Relaxed structures: W2MoO9

Shear strain was applied to W2MoO9 between [001] and [100]. The strain is the decrease of the right angle between them, in hundredths of a radian. Indices refer to the conventional cell of the ordered crystal (Cmmm). On the hexagonal axes of the simpler crystal in which Mo and W aren't told apart, [001] is of the type <0001> and [100] is of the type <11-20>. Only the atoms relaxed in the strained cells.

W2MoO9 (Cmmm), +1.12% shear strain between [001] and [100], relaxed in PBEsol (GPAW):
{"group": "C2/m", "cell": {"a": 7.393, "b": 12.774, "c": 3.796, "beta": 90.64}, "sites": [["Mo", "2b", 0, 0.5, 0], ["O", "2d", 0, 0.5, 0.5], ["O", "4f", 0.25, 0.25, 0.5], ["O", "4g", 0, 0.2142, 0], ["O", "8j", 0.1771, 0.3928, 0.001], ["W", "4e", 0.25, 0.25, 0]]}

W2MoO9 (Cmmm), +2.25% shear strain between [001] and [100], relaxed in PBEsol (GPAW):
{"group": "C2/m", "cell": {"a": 7.393, "b": 12.774, "c": 3.797, "beta": 91.29}, "sites": [["Mo", "2b", 0, 0.5, 0], ["O", "2d", 0, 0.5, 0.5], ["O", "4f", 0.25, 0.25, 0.5], ["O", "4g", 0, 0.2142, 0], ["O", "8j", 0.1771, 0.3928, 0.0021], ["W", "4e", 0.25, 0.25, 0]]}

W2MoO9 (Cmmm), +3.38% shear strain between [001] and [100], relaxed in PBEsol (GPAW):
{"group": "C2/m", "cell": {"a": 7.394, "b": 12.774, "c": 3.797, "beta": 91.94}, "sites": [["Mo", "2b", 0, 0.5, 0], ["O", "2d", 0, 0.5, 0.5], ["O", "4f", 0.25, 0.25, 0.5], ["O", "4g", 0, 0.2142, 0], ["O", "8j", 0.1771, 0.3928, 0.0031], ["W", "4e", 0.25, 0.25, 0]]}
